Relaxed structures: Cu2ZnSnS4

In Cu2ZnSnS4, every Cu atom was replaced by Li, Ag or Au. Each began in the structure of Cu2ZnSnS4, and the atoms and the lattice relaxed within its symmetry.

Cu2ZnSnS4 (I-4), relaxed in vdW-DF-cx (SIESTA):
{"group": "I-4", "cell": {"a": 5.416, "c": 10.866}, "sites": [["Cu", "2a", 0, 0, 0], ["Cu", "2d", 0, 0.5, 0.75], ["S", "8g", 0.2305, 0.7614, 0.8692], ["Sn", "2b", 0, 0, 0.5], ["Zn", "2c", 0, 0.5, 0.25]]}

Li2ZnSnS4 (I-4), relaxed in PBEsol (GPAW):
{"group": "I-4", "cell": {"a": 5.627, "c": 10.672}, "sites": [["Li", "2a", 0, 0, 0], ["Li", "2d", 0, 0.5, 0.75], ["S", "8g", 0.2407, 0.7453, 0.3705], ["Sn", "2b", 0, 0, 0.5], ["Zn", "2c", 0, 0.5, 0.25]]}

Li2ZnSnS4 (I-4), relaxed in vdW-DF-cx (SIESTA):
{"group": "I-4", "cell": {"a": 5.65, "c": 10.795}, "sites": [["Li", "2a", 0, 0, 0], ["Li", "2d", 0, 0.5, 0.75], ["S", "8g", 0.2438, 0.2552, 0.1302], ["Sn", "2b", 0, 0, 0.5], ["Zn", "2c", 0, 0.5, 0.25]]}

Ag2ZnSnS4 (I-4), relaxed in vdW-DF-cx (SIESTA):
{"group": "I-4", "cell": {"a": 5.804, "c": 10.827}, "sites": [["Ag", "2a", 0, 0, 0], ["Ag", "2d", 0, 0.5, 0.75], ["S", "8g", 0.2316, 0.7415, 0.3696], ["Sn", "2b", 0, 0, 0.5], ["Zn", "2c", 0, 0.5, 0.25]]}

Au2ZnSnS4 (I-4), unstable to distortion according to a learned potential, relaxed in PBEsol (GPAW):
{"group": "I-4", "cell": {"a": 5.669, "c": 11.04}, "sites": [["Au", "2a", 0, 0, 0], ["Au", "2d", 0, 0.5, 0.75], ["S", "8g", 0.2361, 0.7412, 0.3704], ["Sn", "2b", 0, 0, 0.5], ["Zn", "2c", 0, 0.5, 0.25]]}

Au2ZnSnS4 (I-4), unstable to distortion according to a learned potential, relaxed in vdW-DF-cx (SIESTA):
{"group": "I-4", "cell": {"a": 5.758, "c": 10.927}, "sites": [["Au", "2a", 0, 0, 0], ["Au", "2d", 0, 0.5, 0.75], ["S", "8g", 0.2364, 0.7392, 0.369], ["Sn", "2b", 0, 0, 0.5], ["Zn", "2c", 0, 0.5, 0.25]]}
